Relaxed structures: Mg2GeSiO6

The Mg and Ge atoms of Mg2GeSiO6 were arranged in different patterns on the sites that they share. All patterns used one cell of 20 atoms with 6 of these sites, and the atoms and the lattice relaxed.

Mg2GeSiO6 (R3), R3 order with 25% unlike pairs, relaxed in PBE (VASP):
{"group": "R3", "cell": {"a": 4.901, "c": 13.77}, "sites": [["Ge", "3a", 0, 0, 0.1544], ["Mg", "3a", 0, 0, 0.3585], ["Mg", "3a", 0, 0, 0.6388], ["O", "9b", 0.0002, 0.376, 0.5764], ["O", "9b", 0.0177, 0.7147, 0.7585], ["Si", "3a", 0, 0, 0.8437]]}

Mg2GeSiO6 (R3), R3 order with 100% unlike pairs, relaxed in PBE (VASP):
{"group": "R3", "cell": {"a": 4.968, "c": 12.985}, "sites": [["Ge", "3a", 0, 0, 0.3531], ["Mg", "3a", 0, 0, 0.1384], ["Mg", "3a", 0, 0, 0.6355], ["O", "9b", 0.0001, 0.3866, 0.5847], ["O", "9b", 0.063, 0.7064, 0.4227], ["Si", "3a", 0, 0, 0.8505]]}

Mg2GeSiO6 (R3), R3 order with 75% unlike pairs, relaxed in PBE (VASP):
{"group": "R3", "cell": {"a": 4.977, "c": 13.2}, "sites": [["Ge", "3a", 0, 0, 0.6466], ["Mg", "3a", 0, 0, 0.1429], ["Mg", "3a", 0, 0, 0.3574], ["O", "9b", 0.0058, 0.3195, 0.9154], ["O", "9b", 0.0587, 0.6729, 0.4205], ["Si", "3a", 0, 0, 0.8454]]}

Mg2GeSiO6 (R3), R3 order with 12% unlike pairs, unstable to distortion according to a learned potential, relaxed in PBE (VASP):
{"group": "R3", "cell": {"a": 4.995, "c": 27.067}, "sites": [["Ge", "3a", 0, 0, 0.1744], ["Ge", "3a", 0, 0, 0.8239], ["Mg", "3a", 0, 0, 0.0699], ["Mg", "3a", 0, 0, 0.3202], ["Mg", "3a", 0, 0, 0.5729], ["Mg", "3a", 0, 0, 0.6798], ["O", "9b", 0.0064, 0.6541, 0.7939], ["O", "9b", 0.0143, 0.2929, 0.3812], ["O", "9b", 0.0253, 0.3878, 0.5388], ["O", "9b", 0.042, 0.7025, 0.6222], ["Si", "3a", 0, 0, 0.4156], ["Si", "3a", 0, 0, 0.935]]}
